Relaxed structures: BiNbO4

In BiNbO4, every Bi atom was replaced by Y or Lu. Each began in the structure of BiNbO4, and the atoms and the lattice relaxed within its symmetry.

LuNbO4 (C2/c), held on the lattice of BiNbO4, relaxed in r2SCAN:
{"group": "C2/c", "cell": {"a": 7.175, "b": 11.265, "c": 5.111, "beta": 130.07}, "sites": [["Lu", "4e", 0, 0.128, 0.75], ["Nb", "4e", 0, 0.3942, 0.25], ["O", "8f", 0.1572, 0.2953, 0.1531], ["O", "8f", 0.2486, 0.4636, 0.6999]]}

LuNbO4 (C2/c), held on the lattice of BiNbO4, relaxed in PBEsol:
{"group": "C2/c", "cell": {"a": 7.113, "b": 11.198, "c": 5.08, "beta": 129.57}, "sites": [["Lu", "4e", 0, 0.1291, 0.75], ["Nb", "4e", 0, 0.3966, 0.25], ["O", "8f", 0.1557, 0.2951, 0.1514], ["O", "8f", 0.2474, 0.4647, 0.7039]]}
